Relaxed structures: C5H8F4N2O

In C5H8F4N2O, every H atom was replaced by Cl or Br. Each began in the structure of C5H8F4N2O, and the atoms and the lattice relaxed within its symmetry.

C5H8F4N2O (C2/c), relaxed in r2SCAN+rVV10 (our DFT code):
{"group": "C2/c", "cell": {"a": 10.016, "b": 10.467, "c": 6.723, "beta": 106.34}, "sites": [["C", "4e", 0, 0.1903, 0.75], ["C", "8f", 0.0103, 0.2698, 0.5652], ["C", "8f", 0.1071, 0.081, 0.8141], ["F", "8f", 0.1208, 0.4286, 0.4458], ["F", "8f", 0.2443, 0.3048, 0.6942], ["H", "8f", 0.0345, 0.2095, 0.4472], ["H", "8f", 0.0863, 0.322, 0.003], ["H", "8f", 0.1592, 0.0755, 0.98], ["H", "8f", 0.1832, 0.0753, 0.7257], ["N", "8f", 0.1141, 0.3709, 0.6323], ["O", "4e", 0, 0.0157, 0.25]]}

C5H8F4N2O (C2/c), relaxed in LDA (CP2K):
{"group": "C2/c", "cell": {"a": 9.974, "b": 10.127, "c": 6.593, "beta": 107.07}, "sites": [["C", "4e", 0, 0.1883, 0.25], ["C", "8f", 0.0108, 0.2695, 0.0632], ["C", "8f", 0.1075, 0.0763, 0.3174], ["F", "8f", 0.123, 0.4311, 0.9425], ["F", "8f", 0.2469, 0.3005, 0.1954], ["H", "8f", 0.0308, 0.2051, 0.9398], ["H", "8f", 0.0864, 0.3262, 0.5063], ["H", "8f", 0.1608, 0.0709, 0.489], ["H", "8f", 0.1852, 0.071, 0.2287], ["N", "8f", 0.1167, 0.3706, 0.1321], ["O", "4e", 0, 0.0235, 0.75]]}

C5Cl8F4N2O (C2/c), relaxed in rVV10 (our DFT code):
{"group": "C2/c", "cell": {"a": 12.379, "b": 13.634, "c": 8.097, "beta": 94.6}, "sites": [["C", "4e", 0, 0.2211, 0.75], ["C", "8f", 0.0266, 0.2883, 0.593], ["C", "8f", 0.0802, 0.1295, 0.8087], ["Cl", "8f", 0.0927, 0.2292, 0.4328], ["Cl", "8f", 0.0977, 0.3391, 0.9984], ["Cl", "8f", 0.1151, 0.1058, 0.0246], ["Cl", "8f", 0.2047, 0.1115, 0.7151], ["F", "8f", 0.1059, 0.4337, 0.503], ["F", "8f", 0.2011, 0.3432, 0.6875], ["N", "8f", 0.0929, 0.3796, 0.6506], ["O", "4e", 0, 0.0608, 0.75]]}

C5Br8F4N2O (C2/c), relaxed in rVV10 (our DFT code):
{"group": "C2/c", "cell": {"a": 12.996, "b": 14.14, "c": 8.48, "beta": 94.77}, "sites": [["Br", "8f", 0.101, 0.229, 0.9287], ["Br", "8f", 0.1017, 0.3408, 0.5054], ["Br", "8f", 0.1083, 0.1, 0.5388], ["Br", "8f", 0.2105, 0.1117, 0.2246], ["C", "4e", 0, 0.2225, 0.25], ["C", "8f", 0.0284, 0.2877, 0.1019], ["C", "8f", 0.0746, 0.1334, 0.3113], ["F", "8f", 0.1011, 0.4308, 0.0229], ["F", "8f", 0.1935, 0.3414, 0.1943], ["N", "8f", 0.0886, 0.3742, 0.1591], ["O", "4e", 0, 0.0677, 0.25]]}

C5Br8F4N2O (C2/c), relaxed in LDA (CP2K):
{"group": "C2/c", "cell": {"a": 12.681, "b": 13.849, "c": 8.388, "beta": 94.89}, "sites": [["Br", "8f", 0.1002, 0.2273, 0.929], ["Br", "8f", 0.104, 0.3401, 0.5025], ["Br", "8f", 0.1103, 0.0995, 0.5373], ["Br", "8f", 0.2124, 0.1123, 0.2223], ["C", "4e", 0, 0.2213, 0.25], ["C", "8f", 0.0278, 0.2868, 0.1037], ["C", "8f", 0.0754, 0.1322, 0.3107], ["F", "8f", 0.1001, 0.43, 0.027], ["F", "8f", 0.1934, 0.3393, 0.1937], ["N", "8f", 0.0891, 0.3721, 0.1594], ["O", "4e", 0, 0.0656, 0.25]]}
